Tetragonal Sn8GeSi from first principles

This crystal was modelled from Ge9Si (I-4; itself made from Ge by substitution) by replacing 88.9% of the Ge by Sn in an ordered pattern.

The DFT code relaxed the cell in r2SCAN, with the DFT code's soft PAW datasets, plane waves to 500 eV, Gaussian smearing of 0.1 eV. A copy was also relaxed with PBEsol and the machine-learned potential MACE-MPA-0.

Computing times, on virtual CPUs of a shared AMD EPYC server
Method | k-points | One run
r2SCAN | 6×6×6 | 2.5 min on 1 CPU
PBEsol | 6×6×6 | 77 s on 1 CPU
HSE03 | 6×6×6 | 74 s on 12 CPUs
HSE06 | 6×6×6 | 80 s on 12 CPUs
MACE-MPA-0 | n/a | 1.1 s on 1 CPU
One run is the wall time to compute the 10-atom cell from scratch, at fixed geometry with those k-points, plus any analysis of its bands, orbitals and charges, which differs between methods.

The hardness isn't simulated, but is estimated as 0.151 times the shear modulus, by Teter's empirical rule. In tests on known covalent crystals, that was typically within 20% of the measured hardness, and at times 50% off. It leaves out the hardening of real samples by alloying, dopants and other defects. The density of states is a broadened average over interpolated bands, and can be 20% or more from the value at the Fermi level itself.

The crystal is tetragonal, I-4 (No. 82), with a = 10.056 Å, c = 6.372 Å. Its sites are Si 2b (0, 0, 1/2); Sn 8g (0.0955, 0.6966, 0.015), 8g (0.4062, 0.3066, 0.231); Ge 2c (0, 1/2, 1/4).

At 0 K, r2SCAN finds no imaginary vibration at the zone centre. In r2SCAN it is unstable against its elements.

Property | r2SCAN | PBEsol | MACE-MPA-0
Formation energy (eV/atom) | 0.043 | 0.038 | 0.054
Volume per atom (Å³) | 32.22 | 31.86 | 32.49
Bulk modulus (GPa) | n/a | 47 | 39
Vickers hardness estimate (GPa) | n/a | 3.9 | 2.0
Density of states within 0.4 eV of E_F (states/eV per atom) | 0.04 | 0.07 | n/a
Shear modulus (GPa) | n/a | 26 | 13
Debye temperature from elasticity (K) | n/a | 228 | 164

It has no band gap in r2SCAN, and the states at the Fermi level are mainly Sn p and Sn s. It has none in HSE03 or HSE06 either.